Tetragonal SrZrAg2 from first principles

SrZrAg2 was built from SrZrPt2 (P4/mmm) by replacing Pt by Ag.

How was it computed?
We optimised the atoms and lattice with plane-wave r2SCAN, keeping the symmetry. For comparison we relaxed it with the hybrid HSE06.

Computing times, on virtual CPUs of a shared Intel Xeon server
Method | k-points | One run
r2SCAN | 11×11×5 | 58 s on 1 CPU
r2SCAN+SOC | 11×11×5 | 2.1 min on 1 CPU
HSE06 | 9×9×4 | 71 s on 4 CPUs
One run is the wall time to compute the 4-atom cell from scratch, at fixed geometry with those k-points, plus any analysis of its bands, orbitals and charges, which differs between methods.

The plasma energy is the unscreened one, from the bands' slopes on the Fermi surface, which was sampled on a fine grid of its own, and not on the k-mesh. It is not the plasmon's energy, which is shifted by transitions between bands. Among metals that have been measured, Drude fits to optical data mostly come within 10% of such values for simple and noble metals. They are up to about 40% lower for transition metals and their compounds, and lower still for strongly correlated ones. The mean over directions is a root mean square, and can be far from the value in any one direction: here the values in the basal plane and along c differ by a factor of up to 1.9. The product ρλ of resistivity and mean free path follows from the Fermi surface alone, which was sampled on a fine grid of its own, and not on the k-mesh. It assumes one mean free path λ for all electrons, and gives neither ρ nor λ by itself. The smaller it is, the less resistivity a thin film's or wire's surfaces add. As a guide to real films it is rough: among metals that have been measured, fits to resistivity against thickness match it for some, and are larger for most, at times tenfold. The mean over directions is a harmonic one, and can be far from the value in any one direction: here the values in the basal plane and along c differ by a factor of up to 4.1. HSE06 tends to make a metal's bands too wide and its moments too large, so a GGA is often nearer to measurement.

Where are the atoms?
The crystal is tetragonal (P4/mmm). Its primitive cell in POSCAR format:
SrZrAg2
1.0
3.5753 0 0
0 3.5753 0
0 0 7.5638
Sr Zr Ag
1 1 2
Direct
0 0 0
0 0 0.5
0.5 0.5 0.2999
0.5 0.5 0.7001

What is known of its stability?
At 0 K, PBEsol in a DFT program finds an imaginary vibration in a supercell of 128 atoms, which may only come from too few k-points, though HSE06 finds no imaginary vibration at the zone centre.

What does the calculation predict?
Property | r2SCAN | HSE06
Formation energy (eV/atom) | −0.031 | 0.014
Volume per atom (Å³) | 24.17 | 24.59
Drude plasma energy (mean over directions), in eV | 3.61 | n/a
Resistivity times mean free path, ρλ (mean over directions), in 10⁻¹⁶ Ω m² | 13.7 | n/a

It has no band gap in r2SCAN. It has none in HSE06 either.